Relaxed structures: CaWO4

The amount of Hf in CaWO4 was varied, by putting it in place of one Ca atom in cells of 60 and 24 atoms. In each cell the atoms and the lattice relaxed.

CaWO4 (I41/a), relaxed in AM05 (VASP):
{"group": "I4_1/a", "origin": 2, "cell": {"a": 5.252, "c": 11.334}, "sites": [["Ca", "4b", 0, 0.25, 0.625], ["O", "16f", 0.154, 0.0078, 0.2117], ["W", "4a", 0, 0.25, 0.125]]}

CaWO4 (I41/a), relaxed in MS0 (VASP):
{"group": "I4_1/a", "origin": 2, "cell": {"a": 5.277, "c": 11.438}, "sites": [["Ca", "4b", 0, 0.25, 0.625], ["O", "16f", 0.1516, 0.008, 0.2107], ["W", "4a", 0, 0.25, 0.125]]}

Hf substituting for Ca in CaWO4 (I41/a), 10% Hf, spin-polarized, relaxed in r2SCAN (our DFT code):
{"group": "I-4", "cell": {"a": 11.634, "c": 11.23}, "sites": [["Ca", "2b", 0, 0, 0.5], ["Ca", "8g", 0.1005, 0.1987, 0.7507], ["Ca", "8g", 0.1017, 0.7011, 0.0003], ["Hf", "2c", 0, 0.5, 0.25], ["O", "8g", 0.0109, 0.8627, 0.3349], ["O", "8g", 0.012, 0.3786, 0.4098], ["O", "8g", 0.0255, 0.3296, 0.1791], ["O", "8g", 0.0295, 0.8074, 0.5787], ["O", "8g", 0.056, 0.8836, 0.0874], ["O", "8g", 0.0648, 0.3889, 0.6629], ["O", "8g", 0.085, 0.8337, 0.8348], ["O", "8g", 0.0878, 0.3347, 0.9166], ["O", "8g", 0.2106, 0.7545, 0.4069], ["O", "8g", 0.2116, 0.2626, 0.3375], ["W", "2a", 0, 0, 0], ["W", "2d", 0, 0.5, 0.75], ["W", "8g", 0.0969, 0.6959, 0.4956], ["W", "8g", 0.1, 0.2025, 0.2456]]}

Hf substituting for Ca in CaWO4 (I41/a), 10% Hf, spin-polarized, relaxed in PBEsol (our DFT code):
{"group": "I-4", "cell": {"a": 11.59, "c": 11.132}, "sites": [["Ca", "2b", 0, 0, 0.5], ["Ca", "8g", 0.1013, 0.7006, 0.0003], ["Ca", "8g", 0.1014, 0.199, 0.7505], ["Hf", "2c", 0, 0.5, 0.25], ["O", "8g", 0.0111, 0.862, 0.3357], ["O", "8g", 0.0124, 0.3793, 0.4089], ["O", "8g", 0.0251, 0.3293, 0.1776], ["O", "8g", 0.0288, 0.8087, 0.5793], ["O", "8g", 0.0538, 0.8817, 0.089], ["O", "8g", 0.0644, 0.3878, 0.6618], ["O", "8g", 0.0826, 0.834, 0.8363], ["O", "8g", 0.087, 0.3348, 0.915], ["O", "8g", 0.211, 0.261, 0.3382], ["O", "8g", 0.2123, 0.7525, 0.4055], ["W", "2a", 0, 0, 0], ["W", "2d", 0, 0.5, 0.75], ["W", "8g", 0.0968, 0.696, 0.496], ["W", "8g", 0.0997, 0.2017, 0.2436]]}

Hf substituting for Ca in CaWO4 (I41/a), 10% Hf, spin-polarized, relaxed in HSE06 (our DFT code):
{"group": "I-4", "cell": {"a": 11.661, "c": 11.303}, "sites": [["Ca", "2b", 0, 0, 0.5], ["Ca", "8g", 0.0997, 0.1986, 0.7509], ["Ca", "8g", 0.1019, 0.7016, 0], ["Hf", "2c", 0, 0.5, 0.25], ["O", "8g", 0.0098, 0.8628, 0.3339], ["O", "8g", 0.0116, 0.3788, 0.4101], ["O", "8g", 0.0263, 0.3298, 0.1804], ["O", "8g", 0.0295, 0.8054, 0.5773], ["O", "8g", 0.0572, 0.8852, 0.0861], ["O", "8g", 0.0656, 0.3903, 0.6641], ["O", "8g", 0.0872, 0.8335, 0.8335], ["O", "8g", 0.0891, 0.3348, 0.9185], ["O", "8g", 0.2089, 0.7556, 0.4074], ["O", "8g", 0.2116, 0.2639, 0.3366], ["W", "2a", 0, 0, 0], ["W", "2d", 0, 0.5, 0.75], ["W", "8g", 0.0968, 0.6956, 0.4944], ["W", "8g", 0.1005, 0.2034, 0.2467]]}

Hf substituting for Ca in CaWO4 (I41/a), 25% Hf, spin-polarized, relaxed in r2SCAN (our DFT code) (doubtful: the run may have ended in a false, metastable or unconverged electronic or spin state):
24
Lattice="-2.5855 2.6388 -5.4735 2.5855 -2.6388 -5.4735 -4.9827 -5.0887 0" pbc="T T T"
O -3.782 -3.208 -10.057
O -1.464 -1.601 -9.876
Ca 0.047 -2.592 -8.188
W -2.538 0.047 -8.175
W -2.444 -5.136 -8.101
O -3.428 -3.677 -7.468
O -1.505 -1.054 -7.049
O -0.988 -4.069 -6.545
O 1.082 -1.114 -6.545
O -5.782 -3.662 -6.432
O -4.278 -1.332 -6.432
W -0.054 -0.017 -5.605
Ca -2.374 -7.688 -5.461
Ca -2.514 -2.583 -5.461
O -3.692 -4.425 -4.584
O -1.027 -0.943 -4.402
O -6.184 -3.316 -3.725
O -3.875 -1.678 -3.725
O -1.387 -3.468 -3.516
O 1.481 -1.715 -3.516
Hf -2.444 -5.136 -2.801
O -4.046 -3.956 -1.994
O -0.987 -1.49 -1.576
W -2.438 -2.528 -0.131

Hf substituting for Ca in CaWO4 (I41/a), 25% Hf, spin-polarized, relaxed in PBEsol (our DFT code):
24
Lattice="-2.5752 2.6045 -5.4173 2.5752 -2.6045 -5.4173 -5.016 -5.0746 0" pbc="T T T"
O -3.805 -3.197 -9.948
O -1.539 -1.522 -9.715
Ca 0.034 -2.571 -8.099
W -2.474 -5.108 -8.048
O -3.446 -3.67 -7.385
O -1.552 -1.008 -6.937
O -1.003 -4.032 -6.503
O 1.07 -1.11 -6.503
O -5.788 -3.637 -6.363
O -4.311 -1.37 -6.363
W -0.066 -0.027 -5.541
Ca -2.408 -7.633 -5.415
Ca -2.541 -2.584 -5.415
O -3.72 -4.415 -4.531
O -0.969 -1.016 -4.297
O -6.203 -3.355 -3.721
O -3.896 -1.653 -3.721
O -1.439 -3.442 -3.481
O 1.506 -1.7 -3.481
Hf -2.474 -5.108 -2.769
W 0.034 -2.571 -2.751
O -4.078 -3.942 -1.967
O -0.956 -1.53 -1.52
W -2.442 -2.51 -0.124

Hf substituting for Ca in CaWO4 (I41/a), 25% Hf, spin-polarized, relaxed in AM05 (VASP):
24
Lattice="-2.5797 2.6113 -5.4286 2.5797 -2.6113 -5.4286 -5.0202 -5.0832 0" pbc="T T T"
O -3.813 -3.189 -9.968
O -1.554 -1.508 -9.731
W -2.475 -5.118 -8.059
Ca 0.035 -2.576 -8.12
O -3.455 -3.667 -7.411
O -1.551 -0.998 -6.942
O -1.015 -4.044 -6.529
O 1.084 -1.109 -6.529
O -5.786 -3.635 -6.374
O -4.324 -1.379 -6.374
W -0.065 -0.033 -5.561
Ca -2.398 -7.642 -5.424
Ca -2.552 -2.594 -5.424
O -3.717 -4.435 -4.539
O -0.956 -1.034 -4.302
O -6.21 -3.36 -3.731
O -3.9 -1.654 -3.731
O -1.448 -3.456 -3.475
O 1.518 -1.697 -3.475
Hf -2.475 -5.118 -2.771
W 0.035 -2.576 -2.761
O -4.075 -3.958 -1.983
O -0.959 -1.543 -1.514
W -2.445 -2.509 -0.132

Hf substituting for Ca in CaWO4 (I41/a), 25% Hf, spin-polarized, relaxed in MS0 (VASP):
24
Lattice="-2.5892 2.6361 -5.4976 2.5892 -2.6361 -5.4976 -5.0178 -5.1108 0" pbc="T T T"
O -3.815 -3.206 -10.1
O -1.496 -1.577 -9.905
Ca 0.04 -2.596 -8.229
W -2.549 0.04 -8.241
W -2.469 -5.151 -8.144
O -3.453 -3.678 -7.522
O -1.528 -1.042 -7.068
O -1.005 -4.082 -6.591
O 1.086 -1.11 -6.591
O -5.789 -3.673 -6.449
O -4.327 -1.358 -6.449
W -0.052 -0.023 -5.624
Ca -2.399 -7.705 -5.489
Ca -2.539 -2.598 -5.489
O -3.712 -4.46 -4.602
O -1.012 -0.979 -4.407
O -6.219 -3.342 -3.749
O -3.897 -1.688 -3.749
O -1.419 -3.489 -3.508
O 1.499 -1.702 -3.508
Hf -2.469 -5.151 -2.807
O -4.074 -3.988 -2.024
O -0.981 -1.513 -1.57
W -2.457 -2.533 -0.126
